Relaxed structures: CsGeCl3

In CsGeCl3, every Cl atom was replaced by Br or I. Each began in the structure of CsGeCl3, and the atoms and the lattice relaxed within its symmetry.

CsGeCl3 (R3m), relaxed in HSE06 (VASP):
{"group": "R3m", "cell": {"a": 7.775, "c": 9.667}, "sites": [["Cl", "9b", 0.0355, 0.5177, 0.0184], ["Cs", "3a", 0, 0, 0.9994], ["Ge", "3a", 0, 0, 0.4815]]}

CsGeCl3 (R3m), relaxed in SOGGA (VASP):
{"group": "R3m", "cell": {"a": 7.421, "c": 9.133}, "sites": [["Cl", "9b", 0.017, 0.5085, 0.0134], ["Cs", "3a", 0, 0, 0.0041], ["Ge", "3a", 0, 0, 0.4917]]}

CsGeCl3 (R3m), relaxed in TPSS (VASP):
{"group": "R3m", "cell": {"a": 7.814, "c": 9.687}, "sites": [["Cl", "9b", 0.0328, 0.5164, 0.0165], ["Cs", "3a", 0, 0, 0.0042], ["Ge", "3a", 0, 0, 0.4822]]}

CsGeCl3 (R3m), relaxed in B3PW91 (VASP):
{"group": "R3m", "cell": {"a": 7.826, "c": 9.8}, "sites": [["Cl", "9b", 0.0364, 0.5182, 0.0188], ["Cs", "3a", 0, 0, 0.9991], ["Ge", "3a", 0, 0, 0.4804]]}

CsGeCl3 (R3m), relaxed in WC (SIESTA):
{"group": "R3m", "cell": {"a": 7.401, "c": 9.096}, "sites": [["Cl", "9b", 0.006, 0.503, 0.0101], ["Cs", "3a", 0, 0, 0.0062], ["Ge", "3a", 0, 0, 0.4995]]}

CsGeBr3 (R3m), relaxed in HSE06 (VASP):
{"group": "R3m", "cell": {"a": 7.999, "c": 10.252}, "sites": [["Br", "9b", 0.0202, 0.5101, 0.0186], ["Cs", "3a", 0, 0, 0.0005], ["Ge", "3a", 0, 0, 0.4796]]}

CsGeBr3 (R3m), relaxed in SOGGA (VASP):
{"group": "R3m", "cell": {"a": 7.693, "c": 9.444}, "sites": [["Br", "9b", 0.0024, 0.5012, 0.0097], ["Cs", "3a", 0, 0, 0.0077], ["Ge", "3a", 0, 0, 0.4992]]}

CsGeBr3 (R3m), relaxed in B3PW91 (VASP):
{"group": "R3m", "cell": {"a": 8.051, "c": 10.391}, "sites": [["Br", "9b", 0.0208, 0.5104, 0.0197], ["Cs", "3a", 0, 0, 0.9982], ["Ge", "3a", 0, 0, 0.4785]]}

CsGeI3 (R3m), relaxed in HSE06 (VASP):
{"group": "R3m", "cell": {"a": 8.467, "c": 10.907}, "sites": [["Cs", "3a", 0, 0, 0.0061], ["Ge", "3a", 0, 0, 0.477], ["I", "9b", 0.0088, 0.5044, 0.0176]]}

CsGeI3 (R3m), relaxed in SOGGA (VASP):
{"group": "R3m", "cell": {"a": 8.195, "c": 10.043}, "sites": [["Cs", "3a", 0, 0, 0.0083], ["Ge", "3a", 0, 0, 0.5018], ["I", "9b", 0.1669, 0.3339, 0.3419]]}

CsGeI3 (R3m), relaxed in TPSS (VASP):
{"group": "R3m", "cell": {"a": 8.495, "c": 10.769}, "sites": [["Cs", "3a", 0, 0, 0.008], ["Ge", "3a", 0, 0, 0.4804], ["I", "9b", 0.0046, 0.5023, 0.0158]]}

CsGeI3 (R3m), relaxed in B3PW91 (VASP):
{"group": "R3m", "cell": {"a": 8.527, "c": 11.08}, "sites": [["Cs", "3a", 0, 0, 0.0004], ["Ge", "3a", 0, 0, 0.4762], ["I", "9b", 0.0095, 0.5048, 0.0198]]}

CsGeI3 (R3m), relaxed in WC (SIESTA):
{"group": "R3m", "cell": {"a": 8.275, "c": 10.169}, "sites": [["Cs", "3a", 0, 0, 0.0096], ["Ge", "3a", 0, 0, 0.4973], ["I", "9b", 0.1675, 0.335, 0.343]]}

CsGeBr3 (R3m), held on the lattice of CsGeCl3, relaxed in HSE06 (VASP) (doubtful: the cell's symmetry or starting geometry may have kept it from a lower structure):
{"group": "R3m", "cell": {"a": 7.78, "c": 9.625}, "sites": [["Br", "9b", 0.0003, 0.5001, 0.0073], ["Cs", "3a", 0, 0, 0.007], ["Ge", "3a", 0, 0, 0.5069]]}

CsGeBr3 (R3m), held on the lattice of CsGeCl3, relaxed in PBEsol (VASP):
{"group": "R3m", "cell": {"a": 7.454, "c": 9.196}, "sites": [["Br", "9b", 0.1668, 0.3335, 0.3406], ["Cs", "3a", 0, 0, 0.0074], ["Ge", "3a", 0, 0, 0.5067]]}

CsGeBr3 (R3m), held on the lattice of CsGeCl3, relaxed in r2SCAN (VASP):
{"group": "R3m", "cell": {"a": 7.672, "c": 9.454}, "sites": [["Br", "9b", 0.0001, 0.5001, 0.0073], ["Cs", "3a", 0, 0, 0.0072], ["Ge", "3a", 0, 0, 0.5069]]}

CsGeBr3 (R3m), held on the lattice of CsGeCl3, relaxed in SOGGA (VASP):
{"group": "R3m", "cell": {"a": 7.421, "c": 9.13}, "sites": [["Br", "9b", 0.1667, 0.3334, 0.3405], ["Cs", "3a", 0, 0, 0.0073], ["Ge", "3a", 0, 0, 0.5071]]}

CsGeBr3 (R3m), held on the lattice of CsGeCl3, relaxed in WC (SIESTA):
{"group": "R3m", "cell": {"a": 7.396, "c": 9.062}, "sites": [["Br", "9b", 0.0001, 0.5, 0.0072], ["Cs", "3a", 0, 0, 0.0072], ["Ge", "3a", 0, 0, 0.5072]]}
